Relaxed structures: Mg3ZnO4

Biaxial strain was applied to Mg3ZnO4 in the (001) plane. Positive strain is tensile. The atoms and the rest of the lattice relaxed, so that the only stress is the imposed one.

Mg3ZnO4 (P4/nmm), relaxed in r2SCAN (VASP):
{"group": "P4/nmm", "origin": 2, "cell": {"a": 2.984, "c": 16.861}, "sites": [["Mg", "2c", 0.25, 0.25, 0.4383], ["Mg", "2c", 0.25, 0.25, 0.6869], ["Mg", "2c", 0.25, 0.25, 0.9366], ["O", "2c", 0.25, 0.25, 0.0614], ["O", "2c", 0.25, 0.25, 0.3147], ["O", "2c", 0.25, 0.25, 0.5621], ["O", "2c", 0.25, 0.25, 0.8118], ["Zn", "2c", 0.25, 0.25, 0.1882]]}

Mg3ZnO4 (P4/nmm), relaxed in PBEsol (VASP):
{"group": "P4/nmm", "origin": 2, "cell": {"a": 2.991, "c": 16.891}, "sites": [["Mg", "2c", 0.25, 0.25, 0.4381], ["Mg", "2c", 0.25, 0.25, 0.6876], ["Mg", "2c", 0.25, 0.25, 0.9365], ["O", "2c", 0.25, 0.25, 0.0615], ["O", "2c", 0.25, 0.25, 0.3141], ["O", "2c", 0.25, 0.25, 0.5623], ["O", "2c", 0.25, 0.25, 0.8121], ["Zn", "2c", 0.25, 0.25, 0.1878]]}

Mg3ZnO4 (P4/nmm), relaxed in vdW-DF-cx (SIESTA):
{"group": "P4/nmm", "origin": 2, "cell": {"a": 3.019, "c": 17.049}, "sites": [["Mg", "2c", 0.25, 0.25, 0.4378], ["Mg", "2c", 0.25, 0.25, 0.6885], ["Mg", "2c", 0.25, 0.25, 0.9362], ["O", "2c", 0.25, 0.25, 0.0617], ["O", "2c", 0.25, 0.25, 0.3132], ["O", "2c", 0.25, 0.25, 0.5626], ["O", "2c", 0.25, 0.25, 0.8124], ["Zn", "2c", 0.25, 0.25, 0.1875]]}

Mg3ZnO4 (P4/nmm), -0.75% biaxial strain in the (001) plane, relaxed in r2SCAN (VASP):
{"group": "P4/nmm", "origin": 2, "cell": {"a": 2.961, "c": 16.958}, "sites": [["Mg", "2c", 0.25, 0.25, 0.4383], ["Mg", "2c", 0.25, 0.25, 0.6867], ["Mg", "2c", 0.25, 0.25, 0.9367], ["O", "2c", 0.25, 0.25, 0.0614], ["O", "2c", 0.25, 0.25, 0.3149], ["O", "2c", 0.25, 0.25, 0.562], ["O", "2c", 0.25, 0.25, 0.8117], ["Zn", "2c", 0.25, 0.25, 0.1883]]}

Mg3ZnO4 (P4/nmm), -0.75% biaxial strain in the (001) plane, relaxed in PBEsol (VASP):
{"group": "P4/nmm", "origin": 2, "cell": {"a": 2.969, "c": 16.988}, "sites": [["Mg", "2c", 0.25, 0.25, 0.4381], ["Mg", "2c", 0.25, 0.25, 0.6873], ["Mg", "2c", 0.25, 0.25, 0.9366], ["O", "2c", 0.25, 0.25, 0.0614], ["O", "2c", 0.25, 0.25, 0.3143], ["O", "2c", 0.25, 0.25, 0.5622], ["O", "2c", 0.25, 0.25, 0.812], ["Zn", "2c", 0.25, 0.25, 0.1879]]}

Mg3ZnO4 (P4/nmm), -0.75% biaxial strain in the (001) plane, relaxed in vdW-DF-cx (SIESTA):
{"group": "P4/nmm", "origin": 2, "cell": {"a": 2.996, "c": 17.135}, "sites": [["Mg", "2c", 0.25, 0.25, 0.4378], ["Mg", "2c", 0.25, 0.25, 0.6884], ["Mg", "2c", 0.25, 0.25, 0.9362], ["O", "2c", 0.25, 0.25, 0.0617], ["O", "2c", 0.25, 0.25, 0.3134], ["O", "2c", 0.25, 0.25, 0.5625], ["O", "2c", 0.25, 0.25, 0.8124], ["Zn", "2c", 0.25, 0.25, 0.1875]]}

Mg3ZnO4 (P4/nmm), -1.5% biaxial strain in the (001) plane, relaxed in r2SCAN (VASP):
{"group": "P4/nmm", "origin": 2, "cell": {"a": 2.939, "c": 17.058}, "sites": [["Mg", "2c", 0.25, 0.25, 0.4384], ["Mg", "2c", 0.25, 0.25, 0.6865], ["Mg", "2c", 0.25, 0.25, 0.9369], ["O", "2c", 0.25, 0.25, 0.0613], ["O", "2c", 0.25, 0.25, 0.315], ["O", "2c", 0.25, 0.25, 0.562], ["O", "2c", 0.25, 0.25, 0.8117], ["Zn", "2c", 0.25, 0.25, 0.1883]]}

Mg3ZnO4 (P4/nmm), -1.5% biaxial strain in the (001) plane, relaxed in PBEsol (VASP):
{"group": "P4/nmm", "origin": 2, "cell": {"a": 2.946, "c": 17.089}, "sites": [["Mg", "2c", 0.25, 0.25, 0.4382], ["Mg", "2c", 0.25, 0.25, 0.6871], ["Mg", "2c", 0.25, 0.25, 0.9367], ["O", "2c", 0.25, 0.25, 0.0614], ["O", "2c", 0.25, 0.25, 0.3145], ["O", "2c", 0.25, 0.25, 0.5621], ["O", "2c", 0.25, 0.25, 0.8119], ["Zn", "2c", 0.25, 0.25, 0.188]]}

Mg3ZnO4 (P4/nmm), -1.5% biaxial strain in the (001) plane, relaxed in vdW-DF-cx (SIESTA):
{"group": "P4/nmm", "origin": 2, "cell": {"a": 2.973, "c": 17.218}, "sites": [["Mg", "2c", 0.25, 0.25, 0.4379], ["Mg", "2c", 0.25, 0.25, 0.6882], ["Mg", "2c", 0.25, 0.25, 0.9363], ["O", "2c", 0.25, 0.25, 0.0617], ["O", "2c", 0.25, 0.25, 0.3135], ["O", "2c", 0.25, 0.25, 0.5625], ["O", "2c", 0.25, 0.25, 0.8123], ["Zn", "2c", 0.25, 0.25, 0.1876]]}

Mg3ZnO4 (P4/nmm), -2.25% biaxial strain in the (001) plane, relaxed in r2SCAN (VASP):
{"group": "P4/nmm", "origin": 2, "cell": {"a": 2.916, "c": 17.162}, "sites": [["Mg", "2c", 0.25, 0.25, 0.4384], ["Mg", "2c", 0.25, 0.25, 0.6863], ["Mg", "2c", 0.25, 0.25, 0.937], ["O", "2c", 0.25, 0.25, 0.0612], ["O", "2c", 0.25, 0.25, 0.3152], ["O", "2c", 0.25, 0.25, 0.5619], ["O", "2c", 0.25, 0.25, 0.8117], ["Zn", "2c", 0.25, 0.25, 0.1883]]}

Mg3ZnO4 (P4/nmm), -2.25% biaxial strain in the (001) plane, relaxed in PBEsol (VASP):
{"group": "P4/nmm", "origin": 2, "cell": {"a": 2.924, "c": 17.195}, "sites": [["Mg", "2c", 0.25, 0.25, 0.4383], ["Mg", "2c", 0.25, 0.25, 0.6869], ["Mg", "2c", 0.25, 0.25, 0.9368], ["O", "2c", 0.25, 0.25, 0.0613], ["O", "2c", 0.25, 0.25, 0.3147], ["O", "2c", 0.25, 0.25, 0.5621], ["O", "2c", 0.25, 0.25, 0.8119], ["Zn", "2c", 0.25, 0.25, 0.1881]]}

Mg3ZnO4 (P4/nmm), -2.25% biaxial strain in the (001) plane, relaxed in vdW-DF-cx (SIESTA):
{"group": "P4/nmm", "origin": 2, "cell": {"a": 2.951, "c": 17.303}, "sites": [["Mg", "2c", 0.25, 0.25, 0.4379], ["Mg", "2c", 0.25, 0.25, 0.6881], ["Mg", "2c", 0.25, 0.25, 0.9363], ["O", "2c", 0.25, 0.25, 0.0616], ["O", "2c", 0.25, 0.25, 0.3136], ["O", "2c", 0.25, 0.25, 0.5625], ["O", "2c", 0.25, 0.25, 0.8123], ["Zn", "2c", 0.25, 0.25, 0.1876]]}

Mg3ZnO4 (P4/nmm), -2.25% biaxial strain in the (001) plane, other dimensions held, relaxed in r2SCAN (VASP):
{"group": "P4/nmm", "origin": 2, "cell": {"a": 2.916, "c": 16.861}, "sites": [["Mg", "2c", 0.25, 0.25, 0.4384], ["Mg", "2c", 0.25, 0.25, 0.6866], ["Mg", "2c", 0.25, 0.25, 0.9369], ["O", "2c", 0.25, 0.25, 0.0612], ["O", "2c", 0.25, 0.25, 0.315], ["O", "2c", 0.25, 0.25, 0.562], ["O", "2c", 0.25, 0.25, 0.8117], ["Zn", "2c", 0.25, 0.25, 0.1882]]}

Mg3ZnO4 (P4/nmm), -2.25% biaxial strain in the (001) plane, other dimensions held, relaxed in PBEsol (VASP):
{"group": "P4/nmm", "origin": 2, "cell": {"a": 2.924, "c": 16.891}, "sites": [["Mg", "2c", 0.25, 0.25, 0.4382], ["Mg", "2c", 0.25, 0.25, 0.6871], ["Mg", "2c", 0.25, 0.25, 0.9367], ["O", "2c", 0.25, 0.25, 0.0613], ["O", "2c", 0.25, 0.25, 0.3146], ["O", "2c", 0.25, 0.25, 0.5622], ["O", "2c", 0.25, 0.25, 0.8119], ["Zn", "2c", 0.25, 0.25, 0.188]]}

Mg3ZnO4 (P4/nmm), -2.25% biaxial strain in the (001) plane, other dimensions held, relaxed in vdW-DF-cx (SIESTA):
{"group": "P4/nmm", "origin": 2, "cell": {"a": 2.951, "c": 17.053}, "sites": [["Mg", "2c", 0.25, 0.25, 0.4379], ["Mg", "2c", 0.25, 0.25, 0.6879], ["Mg", "2c", 0.25, 0.25, 0.9364], ["O", "2c", 0.25, 0.25, 0.0616], ["O", "2c", 0.25, 0.25, 0.3138], ["O", "2c", 0.25, 0.25, 0.5624], ["O", "2c", 0.25, 0.25, 0.8122], ["Zn", "2c", 0.25, 0.25, 0.1877]]}
